Co8MnAl3Ga4 (Pm-3m)

Co8MnAl3Ga4 was derived from Co2MnGa (Fm-3m) by replacing 75% of the Mn by Al in an ordered pattern.

Structure relaxed by r2SCAN in our DFT code. Also run on that structure: the hybrid HSE06 (our DFT code). Relaxed separately: PBEsol (our DFT code) and the machine-learned potential SevenNet-0.

Computing times, on virtual CPUs of a shared AMD EPYC server
Method | k-points | One run
r2SCAN (our DFT code) | 6×6×6 | 2.1 min on 1 CPU
r2SCAN (GPAW) | 6×6×6 | not given
PBEsol (our DFT code) | 6×6×6 | 70 s on 1 CPU
r2SCAN (our DFT code, second run) | 6×6×6 | 75 s on 1 CPU
HSE06 (our DFT code) | 6×6×6 | 60 s on 16 CPUs
HSEsol (our DFT code) | 6×6×6 | 64 s on 16 CPUs
SevenNet-0 | n/a | under 1 s on 1 CPU
PBEsol+DMFT (w2dynamics) | 8×8×8 | not given
One run is the wall time to compute the 16-atom cell from scratch, at fixed geometry with those k-points, plus any analysis of its bands, orbitals and charges, which differs between methods. DMFT's k-points and times are for primitive cells, which can have fewer atoms, and one run covers its bands and all the iterations of its loop.

r2SCAN tends to overstate a metal's moments. The formation energy's elemental references include antiferromagnetic fcc Mn. HSE06 tends to make a metal's bands too wide and its moments too large, so a GGA is often nearer to measurement. The density of states is a broadened average over interpolated bands, and can be 20% or more from the value at the Fermi level itself. The spins were started parallel, and another order may lie lower.

Cubic, Pm-3m (No. 221), with a = 5.683 Å
Al 3d (0, 0, 1/2)
Mn 1b (1/2, 1/2, 1/2)
Co 8g (0.249, 0.249, 0.249)
Ga 3c (0, 1/2, 1/2), 1a (0, 0, 0)

Property | Method and value
Formation energy (eV/atom) | r2SCAN gives −0.327, PBEsol gives −0.411, SevenNet-0 gives −0.392
Spin moment per atom (μB) | r2SCAN gives 0.41, HSE06 gives 0.62, PBEsol gives 0.31
Volume per atom (Å³) | r2SCAN gives 11.47, PBEsol gives 11.32, SevenNet-0 gives 11.84
Bulk modulus (GPa) | PBEsol gives 201, SevenNet-0 gives 180
Density of states within 0.4 eV of E_F (states/eV per atom) | r2SCAN gives 0.49, HSE06 gives 0.39, PBEsol gives 0.56
Shear modulus (GPa) | PBEsol gives 92, SevenNet-0 gives 66
Debye temperature from elasticity (K) | PBEsol gives 499, SevenNet-0 gives 427

It has no band gap in r2SCAN, and the states at the Fermi level are mainly Co d. It has none in HSE06 or HSEsol either. Dynamical mean-field theory (PBEsol+DMFT in w2dynamics; U = 7.3 eV and J = 0.88 eV on Co d; U = 6 eV and J = 0.76 eV on Mn d) describes the paramagnet at 600 K. Such results depend on U and J. The paramagnet is a metal whose carriers scatter off the localised d electrons of Mn, so no mass enhancement is given. It has unscreened d moments of up to 3.4 μB.

At 0 K, PBEsol finds no imaginary vibration at the zone centre. Its r2SCAN energy of mixing from Co2MnGa and Co2AlGa in the Fm-3m structure is +4 meV/atom.